Relaxed structures: MoAl4

The amount of Bi in MoAl4 was varied, by putting it in place of one Al atom (site 1 of 7) in cells of 60, 30 and 15 atoms. In each cell the atoms and the lattice relaxed.

MoAl4 (Cm), relaxed in rev-vdW-DF2 (VASP):
{"group": "Cm", "cell": {"a": 5.262, "b": 17.782, "c": 5.227, "beta": 100.0}, "sites": [["Al", "2a", 0.0113, 0.5, 0.1574], ["Al", "2a", 0.1562, 0, 0.5169], ["Al", "4b", 0.0358, 0.2502, 0.0819], ["Al", "4b", 0.1711, 0.423, 0.6947], ["Al", "4b", 0.1952, 0.1226, 0.819], ["Al", "4b", 0.1966, 0.2644, 0.5919], ["Al", "4b", 0.3282, 0.3824, 0.2244], ["Mo", "2a", 0.0003, 0, 0.0001], ["Mo", "4b", 0.3426, 0.1371, 0.3405]]}

MoAl4 (Cm), relaxed in HSE06 (our DFT code):
{"group": "Cm", "cell": {"a": 5.241, "b": 17.734, "c": 5.205, "beta": 100.03}, "sites": [["Al", "2a", 0.0084, 0.5, 0.1554], ["Al", "2a", 0.1552, 0, 0.5154], ["Al", "4b", 0.0347, 0.2503, 0.0833], ["Al", "4b", 0.1706, 0.423, 0.6937], ["Al", "4b", 0.1961, 0.1218, 0.8219], ["Al", "4b", 0.1982, 0.264, 0.5889], ["Al", "4b", 0.3292, 0.3832, 0.2249], ["Mo", "2a", 0.4974, 0.5, 0.9984], ["Mo", "4b", 0.3441, 0.138, 0.3424]]}

Bi substituting for Al (site 1 of 7) in MoAl4 (Cm), 2.08% Bi, relaxed in r2SCAN (our DFT code):
60
Lattice="-10.5309 0 0.0002 -3.4538 0 -10.2706 -3.5386 -8.883 5.1354" pbc="T T T"
Mo -13.976 0 -10.265
Al -12.457 -1.425 -8.811
Al -7.222 -1.368 -8.723
Al -9.824 0 -7.84
Al -4.761 0 -7.813
Mo -11.12 -2.473 -6.894
Mo -5.879 -2.449 -6.88
Al -11.161 -6.783 -6.265
Al -13.868 -2.216 -6.316
Al -8.516 -2.096 -6.302
Bi -12.194 0 -5.966
Al -6.902 0 -5.941
Al -7.11 -4.447 -5.551
Al -15.028 -4.512 -5.515
Al -9.742 -4.463 -5.549
Al -12.379 -4.429 -5.54
Mo -9.595 0 -5.137
Mo -4.356 0 -5.133
Al -13.388 -6.671 -4.199
Al -8.145 -6.687 -4.197
Al -10.737 -2.254 -4.155
Al -5.546 -2.197 -4.215
Al -15.996 -7.458 -3.676
Al -10.761 -7.515 -3.587
Al -8.122 -1.362 -3.586
Al -2.96 -1.395 -3.507
Al -11.083 -4.733 -3.02
Al -5.802 -4.684 -3.022
Al -13.701 -4.163 -3.025
Al -8.446 -4.173 -3.011
Al -5.627 0 -2.666
Al -10.896 0 -2.643
Mo -14.658 -6.41 -1.759
Mo -9.418 -6.434 -1.744
Mo -12.036 -2.44 -1.743
Mo -6.77 -2.433 -1.742
Al -12.055 -6.787 -1.166
Al -6.875 -6.667 -1.181
Al -9.441 -2.07 -1.214
Al -4.168 -2.1 -1.13
Al -7.805 0 -0.821
Al -2.545 0 -0.791
Al -5.386 -4.453 -0.405
Al -13.281 -4.42 -0.414
Al -10.649 -4.436 -0.416
Al -8.036 -4.371 -0.379
Mo -5.249 0 -0.004
Al -9.085 -6.686 0.921
Al -6.395 -2.212 0.937
Al -1.153 -2.196 0.938
Al -3.745 -6.629 0.98
Al -11.66 -7.521 1.549
Al -6.498 -7.488 1.629
Al -11.985 -4.71 2.125
Al -6.709 -4.72 2.111
Al -9.341 -4.199 2.114
Al -4.091 -4.15 2.115
Mo -10.308 -6.45 3.393
Mo -5.044 -6.443 3.392
Al -12.98 -6.813 3.921

Bi substituting for Al (site 1 of 7) in MoAl4 (Cm), 2.08% Bi, relaxed in PBEsol (our DFT code):
60
Lattice="-10.5234 0 0.0115 -3.4402 0 -10.2591 -3.5416 -8.8751 5.1353" pbc="T T T"
Mo -13.96 0 -10.243
Al -12.47 -1.421 -8.767
Al -7.224 -1.369 -8.704
Al -9.809 0 -7.817
Al -4.732 0 -7.794
Mo -11.102 -2.469 -6.875
Mo -5.865 -2.445 -6.871
Al -11.144 -6.778 -6.255
Al -13.85 -2.219 -6.295
Al -8.502 -2.097 -6.284
Bi -12.18 0 -5.945
Al -6.888 0 -5.932
Al -15.01 -4.507 -5.496
Al -9.729 -4.459 -5.532
Al -12.362 -4.432 -5.521
Al -7.097 -4.444 -5.537
Mo -9.585 0 -5.125
Mo -4.35 0 -5.126
Al -13.407 -6.684 -4.189
Al -8.165 -6.693 -4.193
Al -5.561 -2.179 -4.212
Al -10.752 -2.239 -4.149
Al -16.012 -7.454 -3.632
Al -10.765 -7.506 -3.568
Al -8.131 -1.363 -3.565
Al -2.954 -1.399 -3.51
Al -11.037 -4.716 -3.01
Al -5.758 -4.663 -3.017
Al -13.653 -4.175 -3.011
Al -8.403 -4.181 -3.005
Al -5.612 0 -2.651
Al -10.878 0 -2.627
Mo -14.644 -6.406 -1.74
Mo -9.406 -6.43 -1.735
Mo -12.021 -2.438 -1.73
Mo -6.759 -2.431 -1.736
Al -6.868 -6.656 -1.171
Al -9.43 -2.072 -1.193
Al -12.044 -6.778 -1.149
Al -4.162 -2.097 -1.131
Al -7.796 0 -0.803
Al -2.54 0 -0.792
Al -13.27 -4.416 -0.397
Al -10.639 -4.431 -0.401
Al -8.028 -4.368 -0.372
Al -5.38 -4.443 -0.397
Mo -5.248 0 0
Al -9.102 -6.696 0.924
Al -6.425 -2.192 0.935
Al -1.183 -2.182 0.93
Al -3.771 -6.636 0.975
Al -11.672 -7.512 1.57
Al -6.496 -7.476 1.625
Al -11.945 -4.694 2.13
Al -6.671 -4.7 2.113
Al -9.3 -4.212 2.118
Al -4.056 -4.159 2.113
Mo -10.301 -6.444 3.399
Mo -5.039 -6.438 3.393
Al -12.972 -6.803 3.942

Bi substituting for Al (site 1 of 7) in MoAl4 (Cm), 2.08% Bi, relaxed in HSE06 (our DFT code):
60
Lattice="-10.5206 0 0.0154 -3.4355 0 -10.2722 -3.5426 -8.8947 5.1438" pbc="T T T"
Mo -8.667 0 -10.255
Mo -13.938 0 -10.239
Al -12.476 -1.424 -8.758
Al -7.227 -1.374 -8.7
Al -9.809 0 -7.818
Al -4.724 0 -7.791
Mo -11.106 -2.475 -6.885
Mo -5.865 -2.458 -6.888
Al -11.14 -6.806 -6.254
Al -13.847 -2.211 -6.294
Al -8.496 -2.089 -6.283
Bi -12.163 0 -5.94
Al -6.868 0 -5.93
Al -7.091 -4.459 -5.554
Al -15.002 -4.51 -5.508
Al -9.724 -4.462 -5.547
Al -12.356 -4.449 -5.535
Mo -9.569 0 -5.118
Mo -4.327 0 -5.119
Al -13.419 -6.721 -4.208
Al -8.176 -6.73 -4.213
Al -10.759 -2.229 -4.162
Al -5.57 -2.159 -4.231
Al -16.019 -7.471 -3.614
Al -10.77 -7.52 -3.556
Al -8.136 -1.367 -3.554
Al -2.952 -1.406 -3.505
Al -11.019 -4.709 -3.013
Al -5.743 -4.654 -3.021
Al -13.634 -4.206 -3.013
Al -8.388 -4.209 -3.006
Al -10.873 0 -2.61
Al -5.606 0 -2.637
Mo -14.649 -6.42 -1.741
Mo -9.408 -6.436 -1.744
Mo -12.022 -2.453 -1.739
Mo -6.763 -2.446 -1.748
Al -6.869 -6.684 -1.165
Al -9.428 -2.063 -1.181
Al -12.039 -6.806 -1.139
Al -4.162 -2.089 -1.126
Al -7.781 0 -0.79
Al -2.528 0 -0.784
Al -13.266 -4.433 -0.404
Al -10.634 -4.436 -0.41
Al -8.024 -4.385 -0.38
Al -5.378 -4.446 -0.407
Al -9.113 -6.735 0.913
Al -6.441 -2.174 0.92
Al -1.198 -2.165 0.915
Al -3.781 -6.665 0.967
Al -11.678 -7.528 1.59
Al -6.494 -7.488 1.639
Al -11.931 -4.686 2.138
Al -6.656 -4.689 2.115
Al -9.285 -4.241 2.123
Al -4.041 -4.186 2.116
Mo -10.306 -6.449 3.396
Mo -5.044 -6.441 3.39
Al -12.971 -6.831 3.963

Bi substituting for Al (site 1 of 7) in MoAl4 (Cm), 4.17% Bi, relaxed in r2SCAN (our DFT code):
30
Lattice="4.366 0.0007 5.1407 -6.2171 0.0002 5.1721 2.6454 -8.8983 -0.0087" pbc="T T T"
Al 1.535 -6.645 0.986
Al 1.541 -1.414 1.478
Al 1.208 -4.196 2.124
Al -1.327 0 2.491
Mo 0.192 -6.46 3.405
Mo 2.865 -2.463 3.385
Mo -2.455 -2.442 3.412
Al 2.75 -6.675 3.94
Al 0.101 -2.214 3.945
Al -2.476 -6.793 3.977
Bi 4.434 -8.896 4.314
Al -3.48 -0.001 4.344
Al 4.236 -4.47 4.74
Al -1.07 -4.501 4.782
Al -3.703 -4.433 4.755
Al 1.576 -4.392 4.784
Mo -6.183 0.001 5.181
Mo -0.91 0 5.155
Al 0.555 -6.682 6.082
Al 3.263 -2.255 6.137
Al -2.1 -2.214 6.086
Al -2.03 -7.478 6.637
Al 3.144 -7.483 6.748
Al 0.494 -1.418 6.757
Al -2.359 -4.696 7.27
Al 2.921 -4.708 7.283
Al 0.279 -4.195 7.273
Al -2.065 -0.001 7.598
Mo -0.709 -6.432 8.549
Al -0.752 -2.111 9.132

Bi substituting for Al (site 1 of 7) in MoAl4 (Cm), 4.17% Bi, relaxed in PBEsol (our DFT code):
30
Lattice="4.3586 0.0007 5.134 -6.2111 -0.0001 5.1692 2.6418 -8.8919 -0.0094" pbc="T T T"
Al 1.5 -6.652 0.973
Al 1.512 -1.41 1.495
Al 1.234 -4.202 2.119
Al -1.308 0.001 2.494
Mo 0.196 -6.455 3.399
Mo 2.863 -2.46 3.381
Mo -2.448 -2.441 3.407
Al 2.747 -6.666 3.94
Al 0.1 -2.216 3.946
Al -2.47 -6.788 3.975
Bi 4.427 -8.89 4.309
Al -3.472 -0.001 4.342
Al 4.231 -4.463 4.736
Al -1.07 -4.498 4.778
Al -3.698 -4.431 4.755
Al 1.573 -4.391 4.779
Mo -0.913 -0.001 5.149
Mo -6.18 0.001 5.174
Al 0.525 -6.695 6.069
Al -2.125 -2.197 6.074
Al 3.225 -2.24 6.119
Al -2.059 -7.474 6.652
Al 3.135 -7.475 6.735
Al 0.49 -1.423 6.743
Al -2.329 -4.679 7.264
Al 2.944 -4.696 7.27
Al 0.307 -4.205 7.264
Al -2.062 -0.002 7.598
Mo -0.708 -6.429 8.541
Al -0.749 -2.11 9.124

Bi substituting for Al (site 1 of 7) in MoAl4 (Cm), 4.17% Bi, relaxed in HSE06 (our DFT code):
30
Lattice="4.3543 0.0008 5.1403 -6.2096 0.0003 5.1796 2.6406 -8.9043 -0.0108" pbc="T T T"
Al 1.489 -6.672 0.964
Al 1.499 -1.411 1.51
Al 1.252 -4.223 2.118
Al -1.308 0.001 2.513
Mo 0.189 -6.461 3.395
Mo 2.849 -2.458 3.379
Mo -2.453 -2.448 3.405
Al 2.741 -6.685 3.949
Al -2.47 -6.809 3.987
Al 0.095 -2.209 3.958
Bi 4.43 -8.902 4.322
Al -3.46 -0.001 4.354
Al 4.223 -4.463 4.733
Al -1.073 -4.497 4.777
Al -3.7 -4.444 4.755
Al 1.568 -4.404 4.777
Mo -3.529 -8.903 5.184
Mo -0.9 -0.001 5.172
Al 0.512 -6.724 6.066
Al -2.137 -2.18 6.072
Al 3.21 -2.231 6.118
Al -2.071 -7.484 6.675
Al 3.129 -7.484 6.754
Al 0.485 -1.427 6.764
Al -2.311 -4.664 7.271
Al 2.961 -4.684 7.275
Al 0.326 -4.234 7.269
Al -2.07 -0.002 7.619
Mo -0.721 -6.442 8.548
Al -0.753 -2.101 9.144

Bi substituting for Al (site 1 of 7) in MoAl4 (Cm), 8.33% Bi, relaxed in r2SCAN (our DFT code):
15
Lattice="-0.9554 0 5.1817 5.3391 0 -0.0383 2.6696 8.9749 -0.0192" pbc="T T T"
Mo 0.037 0 0.006
Al 6.86 6.688 0.933
Al 4.19 2.287 0.952
Al 1.465 1.496 1.525
Al 4.134 7.479 1.506
Al 1.243 4.256 2.135
Al 3.913 4.719 2.116
Al 4.154 0 2.41
Mo 2.861 2.488 3.393
Mo 5.53 6.487 3.374
Al 2.753 6.705 3.939
Al 0.084 2.27 3.959
Bi 1.79 0 4.308
Al 1.566 4.431 4.808
Al 4.236 4.544 4.788

Bi substituting for Al (site 1 of 7) in MoAl4 (Cm), 8.33% Bi, relaxed in PBEsol (our DFT code):
15
Lattice="-0.9496 0 5.1727 5.3291 0 -0.0342 2.6645 8.9756 -0.0171" pbc="T T T"
Mo 0.036 0 0.002
Al 4.16 2.272 0.945
Al 6.824 6.703 0.928
Al 1.458 1.487 1.53
Al 4.122 7.489 1.513
Al 1.267 4.264 2.131
Al 3.931 4.712 2.114
Al 4.158 0 2.416
Mo 2.858 2.489 3.39
Mo 5.523 6.486 3.373
Al 2.752 6.706 3.938
Al 0.088 2.269 3.956
Bi 1.792 0 4.301
Al 1.565 4.434 4.8
Al 4.229 4.541 4.783

Bi substituting for Al (site 1 of 7) in MoAl4 (Cm), 8.33% Bi, relaxed in rev-vdW-DF2 (VASP):
15
Lattice="-0.9563 0 5.1998 5.3581 0 -0.036 2.679 9.0462 -0.018" pbc="T T T"
Mo 0.042 0 0.011
Al 4.168 2.278 0.948
Al 6.847 6.768 0.93
Al 1.455 1.505 1.545
Al 4.134 7.541 1.527
Al 1.296 4.313 2.129
Al 3.975 4.734 2.111
Al 4.193 0 2.434
Mo 2.871 2.516 3.403
Mo 5.55 6.53 3.385
Al 0.087 2.295 3.984
Al 2.766 6.751 3.966
Bi 1.804 0 4.321
Al 1.564 4.477 4.818
Al 4.243 4.569 4.8

Bi substituting for Al (site 1 of 7) in MoAl4 (Cm), 8.33% Bi, relaxed in HSE06 (our DFT code):
15
Lattice="-0.9545 0 5.1812 5.3248 0 -0.04 2.6624 8.9781 -0.02" pbc="T T T"
Mo 0.043 0 0.014
Al 4.147 2.265 0.933
Al 6.81 6.713 0.913
Al 1.448 1.486 1.54
Al 4.111 7.492 1.52
Al 1.285 4.28 2.124
Al 3.948 4.698 2.104
Al 4.138 0 2.422
Mo 2.846 2.476 3.385
Mo 5.508 6.502 3.365
Al 2.746 6.712 3.945
Al 0.084 2.266 3.965
Bi 1.79 0 4.32
Al 1.559 4.44 4.799
Al 4.221 4.538 4.779
